Relaxed structures: InFeO3

A uniaxial stress strained InFeO3 along [0001]. Positive strain is tensile. The atoms and the rest of the lattice relaxed, so that the only stress is the imposed one.

InFeO3 (R32), spin-polarized, relaxed in PBE (VASP):
{"group": "R32", "cell": {"a": 5.341, "c": 14.272}, "sites": [["Fe", "6c", 0, 0, 0.1077], ["In", "6c", 0, 0, 0.3917], ["O", "9d", 0, 0.2806, 0], ["O", "9e", 0, 0.6748, 0.5]]}

InFeO3 (R32), -1.5% uniaxial strain along [0001], spin-polarized, relaxed in PBE (VASP):
{"group": "R32", "cell": {"a": 5.362, "c": 14.058}, "sites": [["Fe", "6c", 0, 0, 0.1083], ["In", "6c", 0, 0, 0.3907], ["O", "9d", 0, 0.2802, 0], ["O", "9e", 0, 0.6751, 0.5]]}

InFeO3 (R32), +1.5% uniaxial strain along [0001], spin-polarized, relaxed in PBE (VASP):
{"group": "R32", "cell": {"a": 5.32, "c": 14.486}, "sites": [["Fe", "6c", 0, 0, 0.107], ["In", "6c", 0, 0, 0.3926], ["O", "9d", 0, 0.281, 0], ["O", "9e", 0, 0.6744, 0.5]]}

InFeO3 (R32), +3% uniaxial strain along [0001], spin-polarized, relaxed in PBE (VASP):
{"group": "R32", "cell": {"a": 5.3, "c": 14.7}, "sites": [["Fe", "6c", 0, 0, 0.1064], ["In", "6c", 0, 0, 0.3935], ["O", "9d", 0, 0.2815, 0], ["O", "9e", 0, 0.6741, 0.5]]}

InFeO3 (R32), +3% uniaxial strain along [0001], other dimensions held, spin-polarized, relaxed in PBE (VASP):
{"group": "R32", "cell": {"a": 5.341, "c": 14.7}, "sites": [["Fe", "6c", 0, 0, 0.1067], ["In", "6c", 0, 0, 0.393], ["O", "9d", 0, 0.2816, 0], ["O", "9e", 0, 0.6741, 0.5]]}
